Relaxed structures: SbAlO3

In SbAlO3, every Al atom was replaced by Sc, Ti or Ga. Each began in the structure of SbAlO3, and the atoms and the lattice relaxed within its symmetry.

SbAlO3 (R3m), relaxed in HSE06 (VASP):
{"group": "R3m", "cell": {"a": 5.383, "c": 6.785}, "sites": [["Al", "3a", 0, 0, 0.4462], ["O", "9b", 0.0173, 0.5086, 0.9058], ["Sb", "3a", 0, 0, 0.0292]]}

SbAlO3 (R3m), relaxed in vdW-DF3-opt1 (Quantum ESPRESSO):
{"group": "R3m", "cell": {"a": 5.384, "c": 6.758}, "sites": [["Al", "3a", 0, 0, 0.4445], ["O", "9b", 0.0166, 0.5083, 0.909], ["Sb", "3a", 0, 0, 0.0212]]}

SbScO3 (R3m), relaxed in HSE06 (VASP):
{"group": "R3m", "cell": {"a": 5.854, "c": 7.517}, "sites": [["O", "9b", 0.0306, 0.5153, 0.8954], ["Sb", "3a", 0, 0, 0.0578], ["Sc", "3a", 0, 0, 0.4488]]}

SbTiO3 (R3m), spin-polarized, relaxed in HSE06 (VASP):
{"group": "R3m", "cell": {"a": 5.755, "c": 7.199}, "sites": [["O", "9b", 0.0251, 0.5125, 0.8982], ["Sb", "3a", 0, 0, 0.0497], ["Ti", "3a", 0, 0, 0.4484]]}

SbTiO3 (R3m), spin-polarized, relaxed in PBEsol (VASP):
{"group": "R3m", "cell": {"a": 5.644, "c": 7.009}, "sites": [["O", "9b", 0.021, 0.5105, 0.9056], ["Sb", "3a", 0, 0, 0.0327], ["Ti", "3a", 0, 0, 0.4434]]}

SbGaO3 (R3m), unstable to distortion according to a learned potential, relaxed in PBEsol (VASP):
{"group": "R3m", "cell": {"a": 5.546, "c": 7.037}, "sites": [["Ga", "3a", 0, 0, 0.4519], ["O", "9b", 0.0233, 0.5116, 0.9019], ["Sb", "3a", 0, 0, 0.0352]]}

SbGaO3 (R3m), unstable to distortion according to a learned potential, relaxed in vdW-DF3-opt1 (Quantum ESPRESSO):
{"group": "R3m", "cell": {"a": 5.553, "c": 7.025}, "sites": [["Ga", "3a", 0, 0, 0.4526], ["O", "9b", 0.0226, 0.5113, 0.9024], ["Sb", "3a", 0, 0, 0.0329]]}

SbGaO3 (R3m), held on the lattice of SbAlO3, relaxed in HSE06 (VASP):
{"group": "R3m", "cell": {"a": 5.383, "c": 6.785}, "sites": [["Ga", "3a", 0, 0, 0.4506], ["O", "9b", 0.0235, 0.5118, 0.9049], ["Sb", "3a", 0, 0, 0.0275]]}

SbGaO3 (R3m), held on the lattice of SbAlO3, relaxed in PBEsol (VASP):
{"group": "R3m", "cell": {"a": 5.366, "c": 6.748}, "sites": [["Ga", "3a", 0, 0, 0.4502], ["O", "9b", 0.0234, 0.5117, 0.9071], ["Sb", "3a", 0, 0, 0.0212]]}

SbGaO3 (R3m), held on the lattice of SbAlO3, relaxed in r2SCAN (VASP):
{"group": "R3m", "cell": {"a": 5.387, "c": 6.771}, "sites": [["Ga", "3a", 0, 0, 0.4496], ["O", "9b", 0.0237, 0.5118, 0.9057], ["Sb", "3a", 0, 0, 0.026]]}
